Crystal record: ZrMoGaC (P3m1)

ZrMoGaC was built from TiNbGaC (P-6m2) by replacing Ti by Zr, then rearranging the Zr and Nb atoms into a pattern of space group P3m1, then replacing Nb by Mo.

r2SCAN: meta-GGA DFT (our DFT code), gave the structure
HSE06: hybrid DFT (our DFT code), relaxed for itself
PBEsol: plane-wave DFT (our DFT code), relaxed for itself
MACE-MPA-0: machine-learned potential, relaxed for itself

Computing times, on virtual CPUs of a shared AMD EPYC server
Method | k-points | One run
r2SCAN (our DFT code) | 12×12×1 | 1.8 min on 1 CPU
r2SCAN (VASP) | 12×12×1 | not given
PBEsol (our DFT code) | 12×12×1 | 68 s on 1 CPU
r2SCAN+rVV10 (our DFT code) | 12×12×1 | 82 s on 1 CPU
HSE06 (our DFT code) | 11×11×1 | 1.8 min on 12 CPUs
MACE-MPA-0 | n/a | under 1 s on 1 CPU
One run is the wall time to compute the 16-atom cell from scratch, at fixed geometry with those k-points, plus any analysis of its bands, orbitals and charges, which differs between methods.

The formation energy's elemental references include diamond-cubic C. HSE06 tends to make a metal's bands too wide and its moments too large, so a GGA is often nearer to measurement. The density of states is a broadened average over interpolated bands, and can be 20% or more from the value at the Fermi level itself.

The crystal is trigonal (P3m1). Its primitive cell in POSCAR format:
ZrMoGaC
1.0
3.189 0 0
-1.5945 2.7618 0
0 0 27.019
C Zr Mo Ga
4 4 4 4
Direct
0.6667 0.3333 0.119
0.6667 0.3333 0.6177
0.6667 0.3333 0.3869
0.6667 0.3333 0.8678
0 0 0.1676
0 0 0.6667
0 0 0.3383
0.3333 0.6667 0.9169
0 0 0.8275
0.3333 0.6667 0.0783
0.3333 0.6667 0.5772
0.3333 0.6667 0.4276
0 0 0.0017
0 0 0.5026
0.3333 0.6667 0.253
0.3333 0.6667 0.7512

Method | Formation energy (eV/atom) | Volume per atom (Å³) | Bulk modulus (GPa) | Density of states within 0.4 eV of E_F (states/eV per atom)
r2SCAN | −0.521 | 14.87 | n/a | 0.44
HSE06 | −0.525 | 14.73 | n/a | 0.34
PBEsol | −0.520 | 14.56 | n/a | 0.45
MACE-MPA-0 | −0.438 | 14.88 | 126 | n/a

It has no band gap in r2SCAN, and the states at the Fermi level are mainly Mo d and Zr d. It has none in HSE06 either.

At 0 K, MACE-MPA-0 finds no imaginary vibration in a supercell of 64 atoms.